Relaxed structures: LiNbWO6

In LiNbWO6, every Li atom was replaced by Na or Ag. Each began in the structure of LiNbWO6, and the atoms and the lattice relaxed within its symmetry.

NaNbWO6 (P-421m), relaxed in PBEsol (VASP):
{"group": "P-42_1m", "cell": {"a": 4.749, "c": 9.957}, "sites": [["Na", "2c", 0, 0.5, 0.5667], ["Nb", "2c", 0, 0.5, 0.915], ["O", "4e", 0.1958, 0.3042, 0.3631], ["O", "4e", 0.1971, 0.3029, 0.0729], ["O", "4e", 0.2161, 0.2839, 0.7921], ["W", "2c", 0, 0.5, 0.2453]]}

NaNbWO6 (P-421m), relaxed in r2SCAN (VASP):
{"group": "P-42_1m", "cell": {"a": 4.753, "c": 9.913}, "sites": [["Na", "2c", 0, 0.5, 0.5686], ["Nb", "2c", 0, 0.5, 0.9139], ["O", "4e", 0.1947, 0.3053, 0.3662], ["O", "4e", 0.1971, 0.3029, 0.0737], ["O", "4e", 0.2155, 0.2845, 0.7896], ["W", "2c", 0, 0.5, 0.2482]]}

AgNbWO6 (P-421m), unstable to distortion according to a learned potential, relaxed in PBEsol (VASP):
{"group": "P-42_1m", "cell": {"a": 4.725, "c": 10.238}, "sites": [["Ag", "2c", 0, 0.5, 0.5745], ["Nb", "2c", 0, 0.5, 0.9183], ["O", "4e", 0.1966, 0.3034, 0.0725], ["O", "4e", 0.1996, 0.3004, 0.3552], ["O", "4e", 0.2183, 0.2817, 0.7997], ["W", "2c", 0, 0.5, 0.2407]]}

AgNbWO6 (P-421m), unstable to distortion according to a learned potential, relaxed in r2SCAN (VASP):
{"group": "P-42_1m", "cell": {"a": 4.731, "c": 10.347}, "sites": [["Ag", "2c", 0, 0.5, 0.5695], ["Nb", "2c", 0, 0.5, 0.9179], ["O", "4e", 0.1968, 0.3032, 0.0718], ["O", "4e", 0.1985, 0.3015, 0.352], ["O", "4e", 0.2176, 0.2824, 0.8], ["W", "2c", 0, 0.5, 0.2391]]}
